Relaxed structures: Ga4Te2SeS

In Ga4Te2SeS, one Ga atom in 16 (site 1 of 4) was replaced by Si or Ge. All runs used one cell of 32 atoms, in which the atoms and the lattice relaxed.

Si substituting for Ga (site 1 of 4) in Ga4Te2SeS (P3m1), 1 in 16, relaxed in PBE+D3(BJ):
{"group": "P3m1", "cell": {"a": 7.797, "c": 15.999}, "sites": [["Ga", "1a", 0, 0, 0.9259], ["Ga", "1b", "1/3", "2/3", 0.4283], ["Ga", "1b", "1/3", "2/3", 0.5819], ["Ga", "3d", 0.0068, 0.5034, 0.9195], ["Ga", "3d", 0.0132, 0.5066, 0.0715], ["Ga", "3d", 0.3344, 0.1672, 0.4283], ["Ga", "3d", 0.3347, 0.1673, 0.5824], ["S", "1c", "2/3", "1/3", 0.6421], ["S", "3d", 0.1669, 0.3338, 0.6399], ["Se", "1c", "2/3", "1/3", 0.3566], ["Se", "3d", 0.1666, 0.3331, 0.3588], ["Si", "1a", 0, 0, 0.0793], ["Te", "1b", "1/3", "2/3", 0.1659], ["Te", "1b", "1/3", "2/3", 0.8303], ["Te", "3d", 0.3298, 0.1649, 0.8391], ["Te", "3d", 0.3332, 0.1666, 0.157]]}

Ge substituting for Ga (site 1 of 4) in Ga4Te2SeS (P3m1), 1 in 16, relaxed in PBE+D3(BJ):
{"group": "P3m1", "cell": {"a": 7.814, "c": 16.01}, "sites": [["Ga", "1a", 0, 0, 0.9182], ["Ga", "1b", "1/3", "2/3", 0.4285], ["Ga", "1b", "1/3", "2/3", 0.5821], ["Ga", "3d", 0.0049, 0.5025, 0.9206], ["Ga", "3d", 0.0081, 0.504, 0.0727], ["Ga", "3d", 0.3336, 0.1668, 0.4285], ["Ga", "3d", 0.3342, 0.1671, 0.5826], ["Ge", "1a", 0, 0, 0.0758], ["S", "1c", "2/3", "1/3", 0.6411], ["S", "3d", 0.1673, 0.3346, 0.64], ["Se", "1c", "2/3", "1/3", 0.358], ["Se", "3d", 0.1668, 0.3336, 0.3591], ["Te", "1b", "1/3", "2/3", 0.1635], ["Te", "1b", "1/3", "2/3", 0.8329], ["Te", "3d", 0.3351, 0.1675, 0.8372], ["Te", "3d", 0.338, 0.169, 0.1593]]}
